WV3O8 (Pmm2)

The starting structure is that of VO2 (Pnma), with 1/4 of the V replaced by W in one ordered arrangement.

VASP relaxed the cell in r2SCAN, with PBE PAW potentials (O, V_sv, W_sv), a 520 eV cutoff, Gaussian smearing of 0.1 eV. A copy was also relaxed with PBEsol (VASP) and the machine-learned potential PET-OMat-S.

Computing times, on virtual CPUs of a shared Intel Xeon server
Method | k-points | One run
r2SCAN (VASP) | 6×9×4 | 3.4 min on 16 CPUs
PBEsol (VASP) | 6×9×4 | 3.3 min on 8 CPUs
SCAN (VASP) | 6×9×4 | 33 min on 8 CPUs
HSEsol (VASP) | 3×5×2 | 16 min on 16 CPUs
PET-OMat-S | n/a | under 1 s on 1 CPU
One run is the wall time to compute the 12-atom cell from scratch, at fixed geometry with those k-points, plus any analysis of its bands, orbitals and charges, which differs between methods.

r2SCAN tends to overstate a metal's moments. r2SCAN often misses the gap of magnetic compounds like this one. The density of states is a broadened average over interpolated bands, and can be 20% or more from the value at the Fermi level itself. The spins were started parallel, and another order may lie lower.

The crystal is orthorhombic (Pmm2). Its primitive cell in extended XYZ format, in Å:
12
Lattice="6.0491 0 0 0 3.8928 0 0 0 8.5302" pbc="T T T"
O 0 1.946 7.803
O 1.487 0 6.358
O 4.538 1.946 2.178
O 0 0 0.766
O 3.025 1.946 4.971
O 4.562 0 6.358
O 1.511 1.946 2.178
O 3.025 0 3.479
V 0 1.946 1.273
V 3.025 0 5.316
V 3.025 1.946 3.117
W 0 0 7.384

At 0 K, PET-OMat-S finds it unstable, with imaginary vibration in a supercell of 48 atoms (down to 250i cm⁻¹).

Formation energy (eV/atom): r2SCAN gives −2.429, PBEsol gives −2.240
Bulk modulus (GPa): PET-OMat-S gives 103
Density of states within 0.4 eV of E_F (states/eV per atom): r2SCAN gives 0.29, PBEsol gives 0.43